Crystal record: Cr2ZrCN2 (I4mm)

Cr2ZrCN2 was built from Ti2ZrCN2 (I4mm; itself made from TiN by substitution) by replacing Ti by Cr.

How was it computed?
PBEsol: plane-wave DFT (VASP), gave the structure
SevenNet-l3i5: machine-learned potential, relaxed for itself
LAK: meta-GGA DFT (VASP), at the PBEsol geometry

Computing times, on virtual CPUs of a shared AMD EPYC server
Method | k-points | One run
PBEsol (VASP) | 12×12×12 | 4.6 min on 2 CPUs
LAK (VASP) | 12×12×12 | 11 min on 2 CPUs
SevenNet-l3i5 | n/a | under 1 s on 1 CPU
One run is the wall time to compute the 6-atom cell from scratch, at fixed geometry with those k-points, plus any analysis of its bands, orbitals and charges, which differs between methods.

The formation energy's elemental references include diamond-cubic C. The density of states is a broadened average over interpolated bands, and can be 20% or more from the value at the Fermi level itself. Bulk Cr2ZrCN2 was computed with parallel spins. At its relaxed geometry under PBEsol, one antiparallel start ends about 30 meV per magnetic atom higher, and no other order was tried.

Where are the atoms?
The crystal is tetragonal (I4mm). Its primitive cell in POSCAR format:
Cr2ZrCN2
1.0
0 3.0354 0
-3.0354 0 0
1.5177 1.5177 6.4142
C N Cr Zr
1 2 2 1
Direct
0.175 0.825 0.65
0.8265 0.1735 0.347
0.4985 0.5015 0.003
0.6775 0.3225 0.645
0.3223 0.6777 0.3553
0.0001 0.9999 0.9997

What does the calculation predict?
Property | Method and value
Formation energy (eV/atom) | PBEsol gives −0.694, SevenNet-l3i5 gives −0.612
Spin moment per atom (μB) | PBEsol gives 0.58, LAK gives 0.85
Volume per atom (Å³) | PBEsol gives 9.85, SevenNet-l3i5 gives 10.11
Density of states at E_F (states/eV per atom) | PBEsol gives 0.51, LAK gives 0.42

It has no band gap in PBEsol, and the states at the Fermi level are mainly Cr d.

What is known of its stability?
At 0 K, SevenNet-l3i5 finds it unstable, with imaginary vibration at the zone centre (down to 92i cm⁻¹).